Relaxed structures: TaRuSb

A uniaxial stress strained TaRuSb along [001]. Positive strain is tensile. The atoms and the rest of the lattice relaxed, so that the only stress is the imposed one.

TaRuSb (F-43m), +1.2% uniaxial strain along [001], relaxed in r2SCAN (VASP):
{"group": "I-4m2", "cell": {"a": 4.337, "c": 6.232}, "sites": [["Ru", "2d", 0, 0.5, 0.75], ["Sb", "2b", 0, 0, 0.5], ["Ta", "2a", 0, 0, 0]]}

TaRuSb (F-43m), +1.2% uniaxial strain along [001], relaxed in PBEsol (Quantum ESPRESSO):
{"group": "I-4m2", "cell": {"a": 4.313, "c": 6.198}, "sites": [["Ru", "2d", 0, 0.5, 0.75], ["Sb", "2b", 0, 0, 0.5], ["Ta", "2a", 0, 0, 0]]}

TaRuSb (F-43m), +1.2% uniaxial strain along [001], relaxed in LDA (GPAW):
{"group": "I-4m2", "cell": {"a": 4.276, "c": 6.145}, "sites": [["Ru", "2d", 0, 0.5, 0.75], ["Sb", "2b", 0, 0, 0.5], ["Ta", "2a", 0, 0, 0]]}

TaRuSb (F-43m), +2.4% uniaxial strain along [001], relaxed in r2SCAN (VASP):
{"group": "I-4m2", "cell": {"a": 4.321, "c": 6.306}, "sites": [["Ru", "2d", 0, 0.5, 0.75], ["Sb", "2b", 0, 0, 0.5], ["Ta", "2a", 0, 0, 0]]}

TaRuSb (F-43m), +2.4% uniaxial strain along [001], relaxed in PBEsol (Quantum ESPRESSO):
{"group": "I-4m2", "cell": {"a": 4.297, "c": 6.271}, "sites": [["Ru", "2d", 0, 0.5, 0.75], ["Sb", "2b", 0, 0, 0.5], ["Ta", "2a", 0, 0, 0]]}

TaRuSb (F-43m), +2.4% uniaxial strain along [001], relaxed in LDA (GPAW):
{"group": "I-4m2", "cell": {"a": 4.26, "c": 6.218}, "sites": [["Ru", "2d", 0, 0.5, 0.75], ["Sb", "2b", 0, 0, 0.5], ["Ta", "2a", 0, 0, 0]]}

TaRuSb (F-43m), +3.6% uniaxial strain along [001], relaxed in r2SCAN (VASP):
{"group": "I-4m2", "cell": {"a": 4.305, "c": 6.379}, "sites": [["Ru", "2d", 0, 0.5, 0.75], ["Sb", "2b", 0, 0, 0.5], ["Ta", "2a", 0, 0, 0]]}

TaRuSb (F-43m), +3.6% uniaxial strain along [001], relaxed in PBEsol (Quantum ESPRESSO):
{"group": "I-4m2", "cell": {"a": 4.281, "c": 6.345}, "sites": [["Ru", "2d", 0, 0.5, 0.75], ["Sb", "2b", 0, 0, 0.5], ["Ta", "2a", 0, 0, 0]]}

TaRuSb (F-43m), +3.6% uniaxial strain along [001], relaxed in LDA (GPAW):
{"group": "I-4m2", "cell": {"a": 4.243, "c": 6.291}, "sites": [["Ru", "2d", 0, 0.5, 0.75], ["Sb", "2b", 0, 0, 0.5], ["Ta", "2a", 0, 0, 0]]}

TaRuSb (F-43m), +3.6% uniaxial strain along [001], other dimensions held, relaxed in r2SCAN (VASP):
{"group": "I-4m2", "cell": {"a": 4.354, "c": 6.379}, "sites": [["Ru", "2d", 0, 0.5, 0.75], ["Sb", "2b", 0, 0, 0.5], ["Ta", "2a", 0, 0, 0]]}

TaRuSb (F-43m), +3.6% uniaxial strain along [001], other dimensions held, relaxed in PBEsol (Quantum ESPRESSO):
{"group": "I-4m2", "cell": {"a": 4.33, "c": 6.345}, "sites": [["Ru", "2d", 0, 0.5, 0.75], ["Sb", "2b", 0, 0, 0.5], ["Ta", "2a", 0, 0, 0]]}

TaRuSb (F-43m), +3.6% uniaxial strain along [001], other dimensions held, relaxed in LDA (GPAW):
{"group": "I-4m2", "cell": {"a": 4.294, "c": 6.291}, "sites": [["Ru", "2d", 0, 0.5, 0.75], ["Sb", "2b", 0, 0, 0.5], ["Ta", "2a", 0, 0, 0]]}
